Relaxed structures: VGaO3

In VGaO3, one Ga atom in 8 was replaced by Ti or In. All runs used one cell of 40 atoms, in which the atoms and the lattice relaxed.

VGaO3 (P63/mmc), spin-polarized, relaxed in r2SCAN+rVV10:
{"group": "P6_3/mmc", "cell": {"a": 3.198, "c": 11.607}, "sites": [["Ga", "2d", "1/3", "2/3", 0.75], ["O", "2b", 0, 0, 0.25], ["O", "4f", "1/3", "2/3", 0.5806], ["V", "2a", 0, 0, 0]]}

VGaO3 (P63/mmc), spin-polarized, relaxed in HSE06:
{"group": "P6_3/mmc", "cell": {"a": 3.201, "c": 11.645}, "sites": [["Ga", "2d", "1/3", "2/3", 0.75], ["O", "2b", 0, 0, 0.25], ["O", "4f", "1/3", "2/3", 0.5802], ["V", "2a", 0, 0, 0]]}

Ti substituting for Ga in VGaO3 (P63/mmc), 1 in 8, spin-polarized, relaxed in r2SCAN:
{"group": "P-6m2", "cell": {"a": 6.446, "c": 11.581}, "sites": [["Ga", "1f", "2/3", "1/3", 0.5], ["Ga", "3j", 0.0011, 0.5005, 0], ["Ga", "3k", 0.167, 0.3341, 0.5], ["O", "1c", "1/3", "2/3", 0], ["O", "1d", "1/3", "2/3", 0.5], ["O", "2g", 0, 0, 0.1671], ["O", "2i", "2/3", "1/3", 0.3321], ["O", "3j", 0.3296, 0.1648, 0], ["O", "3k", 0.3321, 0.166, 0.5], ["O", "6n", 0.1668, 0.3335, 0.3297], ["O", "6n", 0.5028, 0.0057, 0.1674], ["Ti", "1a", 0, 0, 0], ["V", "2h", "1/3", "2/3", 0.2484], ["V", "6n", 0.335, 0.1675, 0.2536]]}

Ti substituting for Ga in VGaO3 (P63/mmc), 1 in 8, spin-polarized, relaxed in PBEsol:
{"group": "P-6m2", "cell": {"a": 6.362, "c": 11.793}, "sites": [["Ga", "1f", "2/3", "1/3", 0.5], ["Ga", "3j", 0.0015, 0.5008, 0], ["Ga", "3k", 0.1666, 0.3332, 0.5], ["O", "1c", "1/3", "2/3", 0], ["O", "1d", "1/3", "2/3", 0.5], ["O", "2g", 0, 0, 0.1669], ["O", "2i", "2/3", "1/3", 0.3314], ["O", "3j", 0.3307, 0.1653, 0], ["O", "3k", 0.3328, 0.1664, 0.5], ["O", "6n", 0.1658, 0.3317, 0.3289], ["O", "6n", 0.5018, 0.0036, 0.1669], ["Ti", "1a", 0, 0, 0], ["V", "2h", "1/3", "2/3", 0.2496], ["V", "6n", 0.3368, 0.1684, 0.2518]]}

Ti substituting for Ga in VGaO3 (P63/mmc), 1 in 8, spin-polarized, relaxed in r2SCAN+rVV10:
{"group": "P-6m2", "cell": {"a": 6.435, "c": 11.538}, "sites": [["Ga", "1f", "2/3", "1/3", 0.5], ["Ga", "3j", 0.0011, 0.5005, 0], ["Ga", "3k", 0.1671, 0.3342, 0.5], ["O", "1c", "1/3", "2/3", 0], ["O", "1d", "1/3", "2/3", 0.5], ["O", "2g", 0, 0, 0.1674], ["O", "2i", "2/3", "1/3", 0.332], ["O", "3j", 0.3297, 0.1648, 0], ["O", "3k", 0.3322, 0.1661, 0.5], ["O", "6n", 0.1669, 0.3339, 0.3297], ["O", "6n", 0.5027, 0.0054, 0.1675], ["Ti", "1a", 0, 0, 0], ["V", "2h", "1/3", "2/3", 0.2485], ["V", "6n", 0.335, 0.1675, 0.2537]]}

In substituting for Ga in VGaO3 (P63/mmc), 1 in 8, spin-polarized, relaxed in r2SCAN:
{"group": "P-6m2", "cell": {"a": 6.435, "c": 11.793}, "sites": [["Ga", "1f", "2/3", "1/3", 0.5], ["Ga", "3j", 0.0032, 0.5016, 0], ["Ga", "3k", 0.1677, 0.3353, 0.5], ["In", "1a", 0, 0, 0], ["O", "1c", "1/3", "2/3", 0], ["O", "1d", "1/3", "2/3", 0.5], ["O", "2g", 0, 0, 0.1799], ["O", "2i", "2/3", "1/3", 0.3311], ["O", "3j", 0.3564, 0.1782, 0], ["O", "3k", 0.3346, 0.1673, 0.5], ["O", "6n", 0.0068, 0.5034, 0.1713], ["O", "6n", 0.1687, 0.3373, 0.3329], ["V", "2h", "1/3", "2/3", 0.2514], ["V", "6n", 0.3349, 0.1674, 0.2541]]}

In substituting for Ga in VGaO3 (P63/mmc), 1 in 8, spin-polarized, relaxed in PBEsol:
{"group": "P-6m2", "cell": {"a": 6.376, "c": 11.92}, "sites": [["Ga", "1f", "2/3", "1/3", 0.5], ["Ga", "3j", 0.0036, 0.5018, 0], ["Ga", "3k", 0.1667, 0.3334, 0.5], ["In", "1a", 0, 0, 0], ["O", "1c", "1/3", "2/3", 0], ["O", "1d", "1/3", "2/3", 0.5], ["O", "2g", 0, 0, 0.1814], ["O", "2i", "2/3", "1/3", 0.334], ["O", "3j", 0.3571, 0.1785, 0], ["O", "3k", 0.333, 0.1665, 0.5], ["O", "6n", 0.0072, 0.5036, 0.1711], ["O", "6n", 0.1678, 0.3355, 0.3309], ["V", "2h", "1/3", "2/3", 0.2538], ["V", "6n", 0.3414, 0.1707, 0.2521]]}

In substituting for Ga in VGaO3 (P63/mmc), 1 in 8, spin-polarized, relaxed in r2SCAN+rVV10:
{"group": "P-6m2", "cell": {"a": 6.424, "c": 11.748}, "sites": [["Ga", "1f", "2/3", "1/3", 0.5], ["Ga", "3j", 0.0033, 0.5017, 0], ["Ga", "3k", 0.1677, 0.3354, 0.5], ["In", "1a", 0, 0, 0], ["O", "1c", "1/3", "2/3", 0], ["O", "1d", "1/3", "2/3", 0.5], ["O", "2g", 0, 0, 0.18], ["O", "2i", "2/3", "1/3", 0.3311], ["O", "3j", 0.3565, 0.1783, 0], ["O", "3k", 0.3345, 0.1673, 0.5], ["O", "6n", 0.0069, 0.5034, 0.1713], ["O", "6n", 0.1688, 0.3376, 0.3329], ["V", "2h", "1/3", "2/3", 0.2515], ["V", "6n", 0.3349, 0.1675, 0.2541]]}
